Relaxed structures: Pd6AuZn2

The outermost plane of Pd on both faces of a (010) film of Pd6AuZn2 was replaced by Ni, Cu or Pt. The film has 18 atoms in its cell. They relaxed, at the in-plane lattice that an earlier step gave it.

A (010) film of Pd6AuZn2, about 11 Å thick ({001} on the underlying tetragonal axes), relaxed in PBEsol:
18
Lattice="6.3204 0 0 -1.2536 3.7782 0 0 0 22.1274" pbc="T T F"
Pd 0 0 6.5
Pd 3.718 1.233 6.633
Pd 1.349 2.545 6.633
Zn 1.834 0.609 8.328
Au -0.627 1.889 8.319
Zn 3.233 3.17 8.328
Pd 3.744 1.242 10.086
Pd 1.323 2.536 10.086
Pd 0 0 10.173
Pd 1.95 0.647 12.041
Pd -0.627 1.889 11.955
Pd 3.117 3.131 12.041
Au 0 0 13.808
Zn 3.86 1.281 13.8
Zn 1.207 2.498 13.8
Pd 1.976 0.656 15.494
Pd 3.091 3.123 15.494
Pd -0.627 1.889 15.628

A (010) film of Pd6AuZn2, about 11 Å thick ({001} on the underlying tetragonal axes), relaxed in r2SCAN:
18
Lattice="6.3204 0 0 -1.2536 3.7782 0 0 0 22.1274" pbc="T T F"
Pd 0 0 6.415
Pd 3.719 1.234 6.561
Pd 1.348 2.544 6.561
Zn 1.835 0.609 8.28
Au -0.627 1.889 8.271
Zn 3.232 3.169 8.28
Pd 3.743 1.242 10.062
Pd 1.324 2.536 10.062
Pd 0 0 10.154
Pd -0.627 1.889 11.973
Pd 1.951 0.647 12.066
Pd 3.116 3.131 12.066
Zn 3.859 1.28 13.848
Zn 1.208 2.498 13.848
Au 0 0 13.857
Pd 1.974 0.655 15.567
Pd 3.092 3.123 15.567
Pd -0.627 1.889 15.713

A (010) film of Pd6AuZn2, about 11 Å thick ({001} on the underlying tetragonal axes), with Ni for the outermost Pd, spin-polarized, relaxed in PBEsol:
18
Lattice="6.3204 0 0 -1.2536 3.7782 0 0 0 22.1285" pbc="T T F"
Ni 0 0 6.727
Ni 3.578 1.187 6.931
Ni 1.489 2.591 6.931
Au -0.627 1.889 8.198
Zn 1.801 0.598 8.407
Zn 3.266 3.181 8.407
Pd 3.766 1.249 10.089
Pd 1.301 2.529 10.089
Pd 0 0 10.155
Pd 1.928 0.64 12.04
Pd -0.627 1.889 11.973
Pd 3.139 3.138 12.04
Zn 3.893 1.291 13.721
Zn 1.174 2.487 13.721
Au 0 0 13.931
Ni 2.115 0.702 15.198
Ni 2.952 3.076 15.198
Ni -0.627 1.889 15.401

A (010) film of Pd6AuZn2, about 11 Å thick ({001} on the underlying tetragonal axes), with Ni for the outermost Pd, spin-polarized, relaxed in r2SCAN (doubtful):
18
Lattice="6.3204 0 0 -1.2536 3.7782 0 0 0 22.1285" pbc="T T F"
Ni 0 0 6.58
Ni 3.522 1.169 6.847
Ni 1.545 2.61 6.847
Au -0.627 1.889 8.091
Zn 1.802 0.598 8.394
Zn 3.265 3.18 8.394
Pd 0 0 10.122
Pd 3.773 1.252 10.07
Pd 1.294 2.526 10.07
Pd -0.627 1.889 12.007
Pd 1.92 0.637 12.059
Pd 3.147 3.141 12.059
Zn 3.892 1.291 13.734
Zn 1.175 2.487 13.734
Au 0 0 14.037
Ni 2.172 0.72 15.281
Ni 2.895 3.058 15.281
Ni -0.627 1.889 15.549

A (010) film of Pd6AuZn2, about 11 Å thick ({001} on the underlying tetragonal axes), with Cu for the outermost Pd, relaxed in PBEsol:
18
Lattice="6.3204 0 0 -1.2536 3.7782 0 0 0 22.1285" pbc="T T F"
Cu 0 0 6.661
Cu 3.633 1.205 6.83
Cu 1.434 2.573 6.83
Au -0.627 1.889 8.19
Zn 1.829 0.607 8.419
Zn 3.238 3.171 8.419
Pd 0 0 10.142
Pd 3.769 1.25 10.088
Pd 1.298 2.528 10.088
Pd 1.925 0.639 12.041
Pd -0.627 1.889 11.986
Pd 3.142 3.14 12.041
Zn 3.865 1.282 13.709
Zn 1.202 2.496 13.709
Au 0 0 13.939
Cu 2.061 0.684 15.298
Cu 3.006 3.094 15.298
Cu -0.627 1.889 15.468

A (010) film of Pd6AuZn2, about 11 Å thick ({001} on the underlying tetragonal axes), with Cu for the outermost Pd, relaxed in r2SCAN:
18
Lattice="6.3204 0 0 -1.2536 3.7782 0 0 0 22.1285" pbc="T T F"
Cu 0 0 6.589
Cu 3.624 1.202 6.766
Cu 1.443 2.576 6.766
Au -0.627 1.889 8.13
Zn 1.833 0.608 8.386
Zn 3.234 3.17 8.386
Pd 0 0 10.12
Pd 3.77 1.251 10.067
Pd 1.297 2.527 10.067
Pd -0.627 1.889 12.009
Pd 1.923 0.638 12.062
Pd 3.144 3.14 12.062
Zn 3.861 1.281 13.743
Zn 1.206 2.497 13.743
Au 0 0 13.999
Cu 2.07 0.687 15.362
Cu 2.997 3.091 15.362
Cu -0.627 1.889 15.539

A (010) film of Pd6AuZn2, about 11 Å thick ({001} on the underlying tetragonal axes), with Pt for the outermost Pd, relaxed in PBEsol:
18
Lattice="6.3204 0 0 -1.2536 3.7782 0 0 0 22.1285" pbc="T T F"
Pt 0 0 6.487
Pt 3.718 1.233 6.572
Pt 1.349 2.545 6.572
Zn 1.846 0.612 8.306
Au -0.627 1.889 8.328
Zn 3.221 3.166 8.306
Pd 3.744 1.242 10.092
Pd 1.322 2.536 10.092
Pd 0 0 10.172
Pd 1.949 0.647 12.036
Pd -0.627 1.889 11.956
Pd 3.118 3.131 12.036
Au 0 0 13.801
Zn 3.848 1.277 13.822
Zn 1.219 2.501 13.822
Pt 1.976 0.656 15.556
Pt -0.627 1.889 15.641
Pt 3.091 3.123 15.556

A (010) film of Pd6AuZn2, about 11 Å thick ({001} on the underlying tetragonal axes), with Pt for the outermost Pd, relaxed in r2SCAN:
18
Lattice="6.3204 0 0 -1.2536 3.7782 0 0 0 22.1285" pbc="T T F"
Pt 0 0 6.408
Pt 3.721 1.234 6.501
Pt 1.346 2.544 6.501
Zn 1.844 0.612 8.247
Zn 3.222 3.166 8.247
Au -0.627 1.889 8.285
Pd 3.741 1.241 10.068
Pd 1.326 2.537 10.068
Pd 0 0 10.158
Pd -0.627 1.889 11.97
Pd 1.953 0.648 12.061
Pd 3.114 3.13 12.061
Au 0 0 13.843
Zn 3.849 1.277 13.882
Zn 1.218 2.501 13.882
Pt 1.973 0.655 15.628
Pt 3.094 3.124 15.628
Pt -0.627 1.889 15.721
